Relaxed structures from a DFT study of S on O's site in HfSiO4 (I41/amd)

They can include metastable forms and reference structures, such as a clean host or a free molecule. Learned potentials proposed many of the starting structures, and made any amorphous part.

A periodic cell (Hf16O63SSi16, charge +1, net moment 1 μB), relaxed in HSE06:
96
Lattice="6.5812 -6.5812 5.9708 6.5812 6.5812 5.9708 -6.5812 -6.5812 5.9708" pbc="T T T"
O -1.218 -1.773 2.646
O 1.214 -1.758 2.642
Si -0.001 -1.665 3.714
Hf 3.314 1.654 3.747
O 3.314 -2.862 4.146
O 3.274 -0.433 4.131
O -0.003 -0.398 4.732
O 0.004 -2.848 4.827
Hf -0.001 -4.922 5.249
Si 3.291 -1.642 5.216
O -4.541 -4.929 5.64
O -2.1 -4.939 5.646
O 2.099 -4.942 5.647
O 4.539 -4.921 5.636
O 4.519 1.63 5.637
O 2.09 1.628 5.663
O 2.077 -1.638 6.288
O 4.507 -1.63 6.29
Hf 6.585 4.615 6.64
Si -3.319 -4.931 6.716
Si 3.318 -4.93 6.715
Hf 0 -1.653 6.697
Hf 6.582 -1.6 6.684
Si 3.308 1.634 6.724
O 0 -6.141 7.121
O 0.001 -3.722 7.133
O 6.588 -3.595 7.13
O 6.581 0.379 7.148
O 6.583 2.713 7.121
S 6.549 -6.196 7.249
O -3.378 -6.143 7.796
O 3.387 -6.143 7.795
O -3.297 -3.72 7.792
O 3.295 -3.72 7.792
O 3.315 0.428 7.803
O 3.311 2.85 7.794
Hf -3.297 -8.236 8.205
Hf 3.299 -8.238 8.206
Si 0.001 -4.937 8.199
Hf 3.289 -1.645 8.206
Si 6.581 1.552 8.25
Si 6.58 -4.506 8.421
O -1.217 -8.215 8.6
O 1.218 -8.214 8.6
O -1.212 -1.662 8.597
O 1.213 -1.661 8.596
O 5.366 -1.641 8.645
O 7.799 -1.638 8.645
O -1.212 -4.963 9.272
O 1.215 -4.965 9.271
O 5.368 1.622 9.306
O 7.795 1.622 9.306
O 5.343 -4.685 9.393
O 7.82 -4.703 9.387
Si 0.001 -8.223 9.66
Hf 3.269 -4.927 9.719
Si 0.001 -1.654 9.668
Si 6.583 -1.608 9.716
Hf 3.302 1.642 9.7
Hf 9.861 1.642 9.699
O 3.263 -9.445 10.118
O 3.311 -7.014 10.101
O 3.258 -2.856 10.119
O 9.903 -2.856 10.118
O 3.268 -0.427 10.121
O 9.899 -0.427 10.122
O 0.001 -9.426 10.737
O 0 -7.021 10.748
O 0.003 -2.922 10.714
O 0.002 -0.457 10.741
O 6.587 -2.811 10.815
O 6.581 -0.4 10.788
Hf 0.001 -11.466 11.052
Si 3.292 -8.223 11.186
Hf 0 -5.005 11.158
Si 3.277 -1.643 11.189
Si 9.889 -1.643 11.19
Hf 6.581 -4.915 11.257
O 2.063 -4.953 11.607
O 4.492 -4.954 11.636
O 2.076 -8.208 12.261
O 4.505 -8.221 12.259
O 2.051 -1.675 12.258
O 11.115 -1.68 12.258
O 4.484 -1.631 12.271
O 8.682 -1.628 12.273
Si 3.273 -4.947 12.696
Hf 6.583 -1.624 12.671
O 6.582 -6.156 13.083
O 6.582 -3.718 13.096
O 3.267 -6.153 13.775
O 3.267 -3.73 13.765
Si 6.582 -4.943 14.148
Hf 3.294 -8.227 14.176
O 5.365 -4.936 15.216
O 7.799 -4.937 15.216

A periodic cell (Hf16O63SSi16), relaxed in HSE06:
96
Lattice="6.5812 -6.5812 5.9708 6.5812 6.5812 5.9708 -6.5812 -6.5812 5.9708" pbc="T T T"
O -1.225 -1.809 2.663
O 1.223 -1.801 2.66
Si 0 -1.678 3.712
Hf 3.295 1.653 3.741
O 3.308 -2.853 4.141
O 3.268 -0.429 4.133
O -0.002 -0.41 4.733
O 0.002 -2.852 4.84
Hf -0.001 -4.924 5.249
Si 3.29 -1.64 5.214
O -4.501 -4.884 5.597
O 4.496 -4.875 5.593
O 4.513 1.629 5.639
O -2.084 -4.943 5.654
O 2.081 -4.943 5.654
O 2.089 1.624 5.67
O 2.079 -1.641 6.288
O 4.504 -1.625 6.29
Hf 6.584 4.667 6.647
Si -3.318 -4.931 6.709
Si 3.316 -4.93 6.708
Hf 0.001 -1.652 6.694
Hf 6.582 -1.612 6.693
Si 3.306 1.631 6.728
O -0.001 -6.145 7.132
O 0 -3.724 7.139
O 6.581 0.386 7.148
O 6.582 2.73 7.117
S 6.553 -6.203 7.212
O 6.587 -3.584 7.159
O -3.351 -6.143 7.791
O 3.349 -6.143 7.79
O -3.305 -3.722 7.789
O 3.304 -3.722 7.789
O 3.316 0.422 7.804
O 3.297 2.844 7.8
Hf -3.31 -8.236 8.202
Hf 3.311 -8.237 8.2
Si 0 -4.938 8.207
Hf 3.293 -1.647 8.207
Si 6.581 1.569 8.243
Si 6.581 -4.605 8.387
O -1.218 -8.221 8.609
O 1.218 -8.22 8.61
O -1.214 -1.672 8.593
O 1.215 -1.672 8.592
O 5.364 -1.624 8.652
O 7.8 -1.621 8.652
O -1.216 -4.956 9.276
O 1.216 -4.957 9.276
O 5.368 1.625 9.303
O 7.793 1.625 9.304
O 5.355 -4.679 9.416
O 7.809 -4.69 9.412
Si 0 -8.229 9.671
Hf 3.287 -4.928 9.712
Si 0.001 -1.666 9.663
Si 6.582 -1.609 9.72
Hf 3.294 1.647 9.707
Hf 9.867 1.648 9.707
O 3.27 -9.436 10.114
O 3.316 -7.011 10.103
O 3.272 -2.858 10.111
O 9.889 -2.858 10.11
O 3.265 -0.432 10.127
O 9.9 -0.432 10.128
O 0.002 -2.92 10.717
O 0.001 -0.464 10.721
O 0 -9.427 10.753
O 0 -7.018 10.751
O 6.584 -2.799 10.829
O 6.58 -0.398 10.792
Hf -0.001 -11.488 11.093
Si 3.292 -8.221 11.185
Hf 0 -4.995 11.166
Hf 6.581 -4.906 11.245
Si 3.284 -1.653 11.191
Si 9.88 -1.654 11.191
O 2.068 -4.953 11.609
O 4.492 -4.958 11.642
O 2.078 -8.204 12.261
O 4.503 -8.223 12.259
O 2.071 -1.722 12.259
O 11.093 -1.729 12.259
O 4.493 -1.631 12.271
O 8.671 -1.63 12.271
Si 3.275 -4.951 12.699
Hf 6.582 -1.627 12.682
O 6.581 -6.159 13.084
O 6.581 -3.722 13.103
O 3.265 -6.158 13.776
O 3.281 -3.736 13.77
Hf 3.289 -8.229 14.179
Si 6.581 -4.949 14.157
O 5.364 -4.946 15.22
O 7.798 -4.947 15.22

A periodic cell (Hf16O63SSi16, charge -1, net moment 1 μB), relaxed in HSE06:
96
Lattice="6.5812 -6.5812 5.9708 6.5812 6.5812 5.9708 -6.5812 -6.5812 5.9708" pbc="T T T"
O -1.229 -1.797 2.68
O 1.229 -1.797 2.68
Si 0 -1.697 3.727
Hf 3.273 1.652 3.75
O 3.306 -2.854 4.143
O 3.262 -0.429 4.134
O 0 -2.892 4.835
O 0 -0.457 4.781
Hf -0.001 -4.999 5.218
Si 3.283 -1.639 5.211
O -4.482 -4.884 5.592
O 4.482 -4.883 5.592
O 4.511 1.646 5.641
O -2.075 -4.95 5.656
O 2.075 -4.95 5.656
O 2.088 1.612 5.699
O 2.078 -1.651 6.294
O 4.502 -1.605 6.271
Si -3.313 -4.932 6.713
Si 3.313 -4.932 6.713
Hf 0 -1.679 6.701
Hf 6.581 -1.572 6.653
Si 3.312 1.638 6.738
Hf 6.581 4.796 6.683
O 6.583 -3.573 6.993
O 0 -6.151 7.115
O 0 -3.734 7.134
O 6.581 0.442 7.112
O 6.581 2.8 7.125
S 6.58 -6.095 7.334
O -3.328 -6.143 7.793
O 3.327 -6.143 7.792
O -3.322 -3.718 7.787
O 3.321 -3.718 7.787
O 3.316 0.429 7.81
O 3.302 2.853 7.807
Hf -3.312 -8.227 8.2
Hf 3.312 -8.226 8.201
Si 0 -4.944 8.201
Hf 3.3 -1.639 8.205
Si 6.581 1.611 8.224
Si 6.581 -4.283 8.476
O -1.224 -8.195 8.6
O 1.224 -8.195 8.6
O -1.215 -1.664 8.609
O 1.214 -1.664 8.609
O 5.339 -1.555 8.606
O 7.823 -1.555 8.606
O -1.217 -4.946 9.271
O 1.217 -4.947 9.271
O 5.37 1.625 9.293
O 7.793 1.625 9.293
O 5.337 -4.762 9.45
O 7.826 -4.762 9.45
Si 0 -8.202 9.651
Hf 3.308 -4.93 9.721
Si 6.581 -1.788 9.654
Si 0 -1.645 9.68
Hf 3.294 1.647 9.712
Hf 9.869 1.647 9.712
O 3.275 -9.436 10.114
O 3.32 -7.01 10.105
O 3.285 -2.852 10.114
O 9.877 -2.851 10.114
O 3.259 -0.427 10.13
O 9.904 -0.427 10.13
O 0 -9.409 10.706
O 0 -6.99 10.735
O 0 -2.888 10.738
O 6.581 -0.496 10.739
O 0 -0.45 10.757
O 6.581 -2.852 10.914
Hf 0 -11.476 11.155
Si 3.299 -8.221 11.182
Hf 0 -4.945 11.168
Si 3.284 -1.646 11.193
Si 9.878 -1.646 11.193
Hf 6.581 -4.953 11.262
O 2.069 -4.935 11.612
O 4.493 -4.969 11.67
O 2.079 -8.186 12.241
O 4.503 -8.232 12.265
O 2.073 -1.705 12.265
O 11.089 -1.705 12.265
O 4.486 -1.632 12.275
O 8.676 -1.632 12.276
Si 3.269 -4.943 12.709
Hf 6.581 -1.641 12.663
O 6.581 -6.179 13.111
O 6.581 -3.736 13.141
O 3.265 -6.152 13.781
O 3.279 -3.729 13.777
Hf 3.281 -8.221 14.175
Si 6.581 -4.964 14.184
O 5.359 -4.962 15.24
O 7.803 -4.962 15.24

A periodic cell (Hf16O63SSi16, charge -2), relaxed in HSE06:
96
Lattice="6.5812 -6.5812 5.9708 6.5812 6.5812 5.9708 -6.5812 -6.5812 5.9708" pbc="T T T"
O -1.233 -1.803 2.685
O 1.232 -1.803 2.685
Si 0 -1.72 3.731
Hf 3.252 1.654 3.749
O 3.302 -2.857 4.14
O 3.254 -0.427 4.131
O 0 -2.924 4.828
O 0 -0.486 4.795
Hf 0 -5.078 5.194
Si 3.278 -1.64 5.204
O -4.475 -4.881 5.593
O 4.475 -4.88 5.594
O 4.507 1.657 5.637
O -2.072 -4.957 5.655
O 2.072 -4.957 5.655
O 2.087 1.609 5.704
O 2.079 -1.655 6.29
O 4.501 -1.601 6.253
Si -3.31 -4.93 6.714
Si 3.309 -4.93 6.714
Hf 0 -1.701 6.697
Hf 6.581 -1.562 6.654
Si 3.312 1.646 6.737
Hf 6.581 4.835 6.677
O 6.584 -3.582 6.972
O 0 -6.158 7.114
O 0 -3.741 7.135
O 6.581 0.468 7.074
O 6.581 2.819 7.129
S 6.58 -6.074 7.382
O -3.324 -6.14 7.793
O 3.323 -6.14 7.793
O -3.332 -3.713 7.786
O 3.331 -3.713 7.786
O 3.3 0.437 7.806
O 3.301 2.857 7.807
Hf -3.314 -8.224 8.198
Hf 3.313 -8.224 8.198
Si 0 -4.948 8.2
Hf 3.321 -1.626 8.198
Si 6.581 1.614 8.211
O -1.231 -8.192 8.608
O 1.231 -8.192 8.608
Si 6.582 -4.064 8.569
O -1.219 -1.67 8.609
O 1.219 -1.67 8.609
O 5.319 -1.436 8.576
O 7.844 -1.436 8.577
O -1.22 -4.947 9.268
O 1.22 -4.948 9.268
O 5.367 1.61 9.28
O 7.795 1.61 9.28
O 5.342 -4.789 9.454
O 7.821 -4.79 9.455
Si 6.581 -1.961 9.571
Si 0 -8.206 9.651
Hf 3.33 -4.928 9.72
Si 0 -1.647 9.674
Hf 3.291 1.646 9.711
Hf 9.872 1.646 9.712
O 3.278 -9.439 10.112
O 3.328 -7.009 10.101
O 3.314 -2.846 10.11
O 9.848 -2.845 10.11
O 3.245 -0.421 10.135
O 9.917 -0.421 10.135
O -0.001 -9.414 10.7
O -0.001 -6.988 10.731
O 0 -2.888 10.729
O 6.581 -0.561 10.727
O 0 -0.453 10.754
O 6.581 -2.879 11
Hf -0.001 -11.485 11.186
Si 3.303 -8.221 11.175
Hf 0 -4.933 11.164
Si 3.288 -1.642 11.192
Si 9.874 -1.642 11.192
Hf 6.581 -4.968 11.273
O 2.074 -4.925 11.607
O 4.494 -4.972 11.675
O 2.08 -8.181 12.224
O 4.502 -8.237 12.261
O 2.074 -1.71 12.259
O 11.088 -1.711 12.26
O 4.477 -1.622 12.287
O 8.685 -1.623 12.287
Si 3.269 -4.936 12.707
Hf 6.581 -1.653 12.655
O 6.581 -6.196 13.123
O 6.582 -3.75 13.183
O 3.281 -6.144 13.777
O 3.28 -3.724 13.778
Hf 3.26 -8.207 14.168
Si 6.581 -4.984 14.205
O 5.354 -4.983 15.254
O 7.808 -4.983 15.254

A periodic cell (Hf16O63SSi16, charge +4), relaxed in DD-RSH-CAM:
96
Lattice="6.5812 -6.5812 5.9708 6.5812 6.5812 5.9708 -6.5812 -6.5812 5.9708" pbc="T T T"
S 1.008 0.666 1.319
O -1.174 -1.592 2.613
O 1.205 -1.728 2.671
Si -0.005 -1.675 3.735
Hf 3.441 1.649 3.744
O 3.229 -0.435 4.129
O 3.299 -2.856 4.154
O -0.055 -2.881 4.8
O 0.029 -0.464 4.825
Hf 0.001 -4.918 5.208
Si 3.258 -1.636 5.218
O -2.193 -4.913 5.53
O 2.033 1.649 5.504
O 2.045 -4.918 5.645
O 4.476 1.656 5.609
O 4.455 -4.971 5.652
O -4.724 -5.095 6.21
O 2.055 -1.674 6.304
O 4.47 -1.586 6.276
Hf 6.569 -1.514 6.646
Si 3.222 1.654 6.628
Si 3.242 -4.936 6.732
Hf 6.574 4.764 6.71
Si -3.102 -4.93 6.81
Hf -0.004 -1.669 6.768
O -0.039 -6.089 7.131
O -0.041 -3.716 7.122
O 6.586 0.486 7.078
O 6.581 2.827 7.128
O 6.319 -3.552 7.179
O 3.212 0.461 7.723
O 3.259 2.847 7.722
O -3.051 -6.146 7.834
O 3.235 -6.147 7.788
O -3.163 -3.715 7.823
O 3.315 -3.731 7.798
Hf -3.278 -8.281 8.224
Hf 3.295 -8.211 8.194
Si 0.023 -4.891 8.211
Hf 3.26 -1.64 8.187
Si 6.594 1.622 8.199
O 7.805 -1.48 8.522
O -1.196 -8.211 8.64
O 1.206 -8.181 8.633
O 7.743 -5.064 8.624
O 5.361 -1.504 8.59
Si 6.35 -4.073 8.663
O -1.196 -1.57 8.671
O 1.199 -1.602 8.663
O 5.336 -5.072 9.321
O -1.152 -4.892 9.316
O 1.217 -4.9 9.276
O 5.386 1.597 9.252
O 7.761 1.608 9.302
Hf 3.348 1.638 9.522
Si 6.616 -1.543 9.58
Si 0.008 -8.177 9.704
Hf 3.247 -4.955 9.713
Hf 9.82 1.638 9.697
Si 0.006 -1.556 9.752
O 6.688 -3.169 10.016
O 3.286 -9.474 10.092
O 3.31 -7.045 10.11
O 3.35 -2.841 10.09
O 9.829 -2.849 10.101
O 3.259 -0.399 10.129
O 9.857 -0.43 10.13
O 0 -9.377 10.777
O 0.003 -6.966 10.752
O -0.001 -2.809 10.791
O 6.6 -0.595 10.846
O 0.008 -0.371 10.893
Hf -0.196 -11.379 11.116
Si 3.304 -8.259 11.178
Hf 0.021 -4.908 11.177
Si 3.327 -1.644 11.179
Si 9.85 -1.649 11.191
Hf 6.475 -5.103 11.36
O 2.077 -4.923 11.602
O 4.479 -4.931 11.658
O 2.09 -8.28 12.236
O 4.553 -1.694 12.243
O 4.509 -8.22 12.269
O 2.123 -1.682 12.271
O 8.631 -1.68 12.259
O 11.068 -1.649 12.267
Si 3.253 -4.93 12.705
Hf 6.589 -1.547 12.806
O 6.607 -3.71 13.05
O 6.591 -6.115 13.169
O 3.274 -6.128 13.774
O 3.252 -3.739 13.785
Hf 3.32 -8.181 14.17
Si 6.607 -4.865 14.205
O 5.365 -4.856 15.246
O 7.774 -4.866 15.338

A periodic cell (Hf16O63SSi16, charge +3, net moment 1 μB), relaxed in DD-RSH-CAM:
96
Lattice="6.5812 -6.5812 5.9708 6.5812 6.5812 5.9708 -6.5812 -6.5812 5.9708" pbc="T T T"
S 0.677 0.567 1.356
O -1.159 -1.626 2.628
O 1.237 -1.797 2.702
Si 0.015 -1.699 3.742
Hf 3.407 1.641 3.703
O 3.246 -0.432 4.117
O 3.329 -2.85 4.166
O -0.038 -2.88 4.831
O 0.026 -0.466 4.804
Hf 0.01 -4.924 5.227
Si 3.276 -1.627 5.22
O 2.019 1.638 5.517
O -2.065 -4.921 5.62
O 2.097 -4.92 5.645
O 4.455 1.655 5.609
O 4.531 -4.955 5.67
O -4.498 -4.864 5.662
O 2.065 -1.651 6.299
O 4.481 -1.564 6.285
Hf 6.584 -1.507 6.643
Si -3.241 -4.907 6.703
Si 3.303 -4.931 6.729
Si 3.214 1.654 6.657
Hf 6.588 4.728 6.726
Hf 0.006 -1.673 6.77
O 0.004 -6.098 7.144
O -0.001 -3.708 7.146
O 6.551 0.477 7.099
O 6.566 2.8 7.149
O 6.384 -3.505 7.198
O 3.251 2.85 7.747
O -3.239 -6.14 7.762
O 3.258 -6.144 7.792
O -3.278 -3.733 7.811
O 3.318 -3.72 7.798
O 3.206 0.464 7.756
Hf -3.279 -8.271 8.218
Hf 3.311 -8.225 8.2
Si 0.013 -4.896 8.215
Hf 3.271 -1.619 8.198
Si 6.569 1.606 8.234
O 7.817 -1.444 8.529
O -1.191 -8.182 8.635
O 1.215 -8.183 8.636
O 7.624 -5.184 8.642
O 5.37 -1.531 8.613
Si 6.342 -4.047 8.667
O -1.19 -1.587 8.677
O 1.203 -1.595 8.668
O 5.288 -5.001 9.332
O -1.191 -4.915 9.291
O 1.19 -4.901 9.299
O 5.368 1.593 9.293
O 7.762 1.594 9.311
Si 6.636 -1.543 9.587
Si 0.012 -8.162 9.7
Hf 3.22 -4.944 9.717
Hf 3.291 1.647 9.656
Hf 9.853 1.64 9.723
Si 0.011 -1.564 9.761
O 6.743 -3.172 10.015
O 3.335 -9.432 10.091
O 3.32 -7.021 10.117
O 9.835 -2.856 10.098
O 3.333 -2.849 10.105
O 3.284 -0.424 10.138
O 9.88 -0.439 10.141
O 0.005 -6.951 10.749
O 0.002 -9.354 10.773
O -0.003 -2.827 10.788
O 6.614 -0.609 10.86
O 0.027 -0.387 10.903
Hf -0.046 -11.37 11.101
Si 3.318 -8.234 11.184
Hf -0.011 -4.911 11.194
Si 3.326 -1.656 11.194
Si 9.864 -1.661 11.196
Hf 6.464 -5.106 11.339
O 2.055 -4.926 11.627
O 4.462 -4.938 11.662
O 2.098 -8.236 12.233
O 4.515 -8.22 12.283
O 2.122 -1.711 12.283
O 4.556 -1.698 12.252
O 8.642 -1.69 12.26
O 11.079 -1.668 12.275
Si 3.243 -4.935 12.718
Hf 6.599 -1.549 12.807
O 6.573 -3.707 13.017
O 6.555 -6.121 13.143
O 3.281 -6.134 13.786
O 3.261 -3.742 13.796
Hf 3.323 -8.193 14.174
Si 6.568 -4.864 14.17
O 5.368 -4.861 15.244
O 7.761 -4.856 15.249

A periodic cell (Hf16O63SSi16, charge +2), relaxed in DD-RSH-CAM:
96
Lattice="6.5812 -6.5812 5.9708 6.5812 6.5812 5.9708 -6.5812 -6.5812 5.9708" pbc="T T T"
S 0.751 0.476 1.208
O -1.151 -1.574 2.584
O 1.239 -1.8 2.67
Si 0.021 -1.644 3.711
Hf 3.336 1.653 3.798
O 3.336 -2.881 4.152
O 3.261 -0.456 4.158
O -0.065 -2.842 4.796
O 0.053 -0.413 4.763
Hf 0.001 -4.912 5.234
Si 3.287 -1.664 5.221
O 4.465 -4.972 5.629
O -2.293 -4.942 5.566
O 2.058 -4.929 5.636
O 4.536 1.626 5.628
O 2.12 1.627 5.663
O -4.824 -5.284 6.155
O 2.081 -1.69 6.293
O 4.496 -1.64 6.29
Hf 6.567 4.707 6.627
Si 3.258 -4.942 6.713
Hf -0.004 -1.638 6.696
Hf 6.571 -1.583 6.695
Si 3.335 1.632 6.697
Si -3.249 -4.994 6.824
O -0.048 -6.117 7.108
O -0.04 -3.73 7.108
O 6.476 -3.613 7.117
O 6.612 0.422 7.127
O 6.588 2.771 7.1
O 3.301 -6.144 7.783
O -3.3 -3.747 7.798
O 3.3 -3.743 7.782
O 3.328 0.433 7.775
O 3.352 2.842 7.765
O -3.18 -6.176 7.878
Hf -3.27 -8.293 8.225
Hf 3.295 -8.214 8.189
Si -0.001 -4.924 8.194
Hf 3.281 -1.671 8.195
Si 6.608 1.602 8.207
Si 6.635 -4.539 8.384
O -1.192 -8.241 8.608
O 1.219 -8.201 8.6
O 1.2 -1.652 8.608
O 7.775 -1.655 8.637
O -1.21 -1.636 8.592
O 5.364 -1.603 8.634
O -1.185 -4.925 9.287
O 1.219 -4.947 9.25
O 5.397 -4.89 9.294
O 5.401 1.635 9.27
O 7.789 1.648 9.288
O 7.824 -4.578 9.436
Hf 3.369 1.624 9.561
Si 0.016 -8.218 9.665
Hf 3.293 -4.945 9.698
Si -0.011 -1.635 9.669
Si 6.566 -1.6 9.711
Hf 9.832 1.629 9.665
O 3.255 -9.477 10.108
O 3.308 -7.051 10.095
O 3.314 -2.854 10.09
O 9.926 -2.842 10.116
O 3.24 -0.425 10.119
O 9.866 -0.431 10.105
O 0.011 -9.429 10.735
O 0.007 -7.023 10.749
O -0.007 -2.876 10.727
O 6.52 -2.794 10.807
O -0.037 -0.438 10.752
O 6.578 -0.391 10.775
Hf -0.176 -11.445 11.05
Hf 0.033 -4.973 11.142
Si 3.287 -8.256 11.177
Si 3.295 -1.657 11.174
Si 9.878 -1.637 11.18
Hf 6.605 -4.908 11.253
O 4.514 -4.957 11.607
O 2.101 -4.95 11.581
O 2.085 -1.724 12.241
O 2.077 -8.259 12.252
O 4.489 -8.234 12.252
O 4.486 -1.627 12.265
O 8.677 -1.638 12.258
O 11.088 -1.642 12.253
Si 3.302 -4.96 12.666
Hf 6.575 -1.626 12.674
O 6.627 -6.136 13.11
O 6.634 -3.727 13.111
O 3.268 -6.157 13.747
O 3.298 -3.765 13.751
Hf 3.288 -8.225 14.171
Si 6.629 -4.932 14.174
O 5.375 -4.928 15.205
O 7.803 -4.923 15.309

A periodic cell (Hf16O63SSi16, charge +1, net moment 1 μB), relaxed in DD-RSH-CAM:
96
Lattice="6.5812 -6.5812 5.9708 6.5812 6.5812 5.9708 -6.5812 -6.5812 5.9708" pbc="T T T"
O -1.211 -1.772 2.649
O 1.208 -1.759 2.644
Si -0.001 -1.669 3.713
Hf 3.313 1.657 3.747
O 3.313 -2.854 4.147
O 3.277 -0.44 4.133
O -0.002 -0.41 4.731
O 0.004 -2.844 4.825
Hf -0.001 -4.922 5.249
Si 3.292 -1.642 5.215
O -4.535 -4.926 5.638
O -2.109 -4.939 5.647
O 2.108 -4.941 5.648
O 4.533 -4.919 5.635
O 4.512 1.629 5.639
O 2.099 1.629 5.666
O 2.086 -1.639 6.286
O 4.5 -1.629 6.288
Hf 6.585 4.609 6.639
Si -3.321 -4.929 6.714
Si 3.321 -4.928 6.713
Hf 0 -1.656 6.695
Hf 6.583 -1.599 6.689
Si 3.309 1.633 6.725
O 0 -6.135 7.123
O 0.001 -3.732 7.134
O 6.587 -3.588 7.148
O 6.583 2.707 7.12
S 6.552 -6.19 7.242
O 6.581 0.382 7.151
O -3.378 -6.135 7.793
O 3.387 -6.134 7.792
O -3.3 -3.727 7.789
O 3.298 -3.727 7.789
O 3.314 0.435 7.803
O 3.313 2.841 7.794
Hf -3.3 -8.237 8.205
Hf 3.302 -8.239 8.207
Si 0.001 -4.938 8.199
Hf 3.289 -1.646 8.206
Si 6.581 1.551 8.248
Si 6.58 -4.493 8.433
O -1.208 -8.217 8.602
O 1.21 -8.216 8.601
O -1.204 -1.666 8.596
O 1.206 -1.665 8.594
O 5.373 -1.637 8.651
O 7.792 -1.634 8.651
O -1.205 -4.963 9.271
O 1.207 -4.965 9.27
O 5.376 1.619 9.302
O 7.786 1.618 9.303
O 5.351 -4.68 9.399
O 7.811 -4.696 9.393
Si 0.001 -8.223 9.66
Hf 3.27 -4.924 9.72
Si 0.001 -1.659 9.664
Si 6.583 -1.603 9.719
Hf 3.304 1.641 9.701
Hf 9.859 1.641 9.699
O 3.264 -9.437 10.12
O 3.307 -7.021 10.103
O 3.259 -2.849 10.119
O 9.902 -2.849 10.119
O 3.267 -0.435 10.123
O 9.899 -0.435 10.124
O 0.001 -9.419 10.735
O 0 -7.028 10.747
O 0.002 -2.917 10.714
O 0.002 -0.467 10.731
O 6.586 -2.799 10.814
O 6.581 -0.403 10.79
Hf 0.001 -11.461 11.042
Si 3.29 -8.223 11.186
Hf 0.001 -5.011 11.154
Si 3.274 -1.644 11.189
Si 9.891 -1.645 11.19
Hf 6.581 -4.915 11.26
O 2.07 -4.953 11.61
O 4.483 -4.952 11.639
O 2.082 -8.208 12.259
O 4.497 -8.222 12.256
O 2.056 -1.682 12.255
O 11.11 -1.686 12.255
O 4.474 -1.631 12.27
O 8.692 -1.63 12.272
Si 3.273 -4.948 12.697
Hf 6.582 -1.623 12.671
O 6.582 -6.149 13.082
O 6.582 -3.727 13.094
O 3.268 -6.147 13.775
O 3.267 -3.739 13.765
Si 6.582 -4.943 14.144
Hf 3.294 -8.227 14.175
O 5.375 -4.933 15.213
O 7.789 -4.934 15.212

A periodic cell (Hf16O63SSi16), relaxed in DD-RSH-CAM:
96
Lattice="6.5812 -6.5812 5.9708 6.5812 6.5812 5.9708 -6.5812 -6.5812 5.9708" pbc="T T T"
O -1.218 -1.806 2.666
O 1.216 -1.798 2.663
Si 0 -1.68 3.713
Hf 3.295 1.654 3.742
O 3.307 -2.845 4.143
O 3.271 -0.435 4.135
O -0.002 -0.421 4.734
O 0.002 -2.847 4.838
Hf -0.001 -4.926 5.249
Si 3.291 -1.639 5.214
O -4.492 -4.883 5.596
O 4.487 -4.875 5.592
O 4.507 1.629 5.642
O -2.091 -4.942 5.654
O 2.088 -4.942 5.655
O 2.098 1.626 5.673
O 2.087 -1.641 6.286
O 4.497 -1.625 6.288
Hf 6.584 4.666 6.644
Si -3.318 -4.93 6.708
Si 3.315 -4.929 6.707
Hf 0.001 -1.655 6.693
Hf 6.581 -1.611 6.696
Si 3.307 1.631 6.729
O -0.001 -6.138 7.134
O -0.001 -3.734 7.14
O 6.582 2.725 7.117
S 6.554 -6.194 7.205
O 6.586 -3.58 7.175
O 6.581 0.391 7.15
O -3.346 -6.134 7.788
O 3.344 -6.134 7.787
O -3.306 -3.729 7.786
O 3.305 -3.728 7.787
O 3.315 0.429 7.803
O 3.3 2.836 7.8
Hf -3.312 -8.236 8.202
Hf 3.313 -8.237 8.2
Si 0 -4.939 8.207
Hf 3.293 -1.647 8.207
Si 6.581 1.57 8.241
Si 6.581 -4.599 8.395
O -1.21 -8.222 8.611
O 1.21 -8.222 8.611
O -1.206 -1.676 8.591
O 1.207 -1.675 8.591
O 5.371 -1.621 8.656
O 7.793 -1.619 8.656
O -1.208 -4.956 9.275
O 1.208 -4.956 9.275
O 5.376 1.623 9.3
O 7.785 1.623 9.3
O 5.363 -4.678 9.42
O 7.801 -4.688 9.417
Si 0 -8.228 9.672
Hf 3.287 -4.927 9.711
Si 0 -1.671 9.659
Si 6.582 -1.605 9.722
Hf 3.295 1.646 9.707
Hf 9.866 1.647 9.709
O 3.271 -9.428 10.116
O 3.313 -7.017 10.105
O 3.274 -2.852 10.112
O 9.887 -2.852 10.111
O 3.267 -0.441 10.128
O 9.898 -0.441 10.129
O 0 -7.025 10.75
O 0.002 -2.915 10.716
O 0.001 -0.474 10.71
O 0 -9.42 10.752
O 6.584 -2.789 10.828
O 6.58 -0.403 10.792
Hf -0.001 -11.485 11.086
Si 3.291 -8.22 11.185
Hf 0 -4.999 11.162
Hf 6.582 -4.906 11.248
Si 3.284 -1.655 11.191
Si 9.88 -1.656 11.19
O 2.075 -4.953 11.612
O 4.484 -4.956 11.644
O 2.084 -8.204 12.259
O 4.495 -8.223 12.257
O 2.079 -1.726 12.257
O 11.085 -1.732 12.256
O 4.484 -1.633 12.269
O 8.679 -1.632 12.269
Si 3.274 -4.951 12.7
Hf 6.582 -1.626 12.683
O 6.581 -6.153 13.086
O 6.581 -3.731 13.102
O 3.266 -6.151 13.775
O 3.279 -3.745 13.77
Hf 3.289 -8.229 14.179
Si 6.581 -4.949 14.154
O 5.373 -4.944 15.217
O 7.79 -4.945 15.217
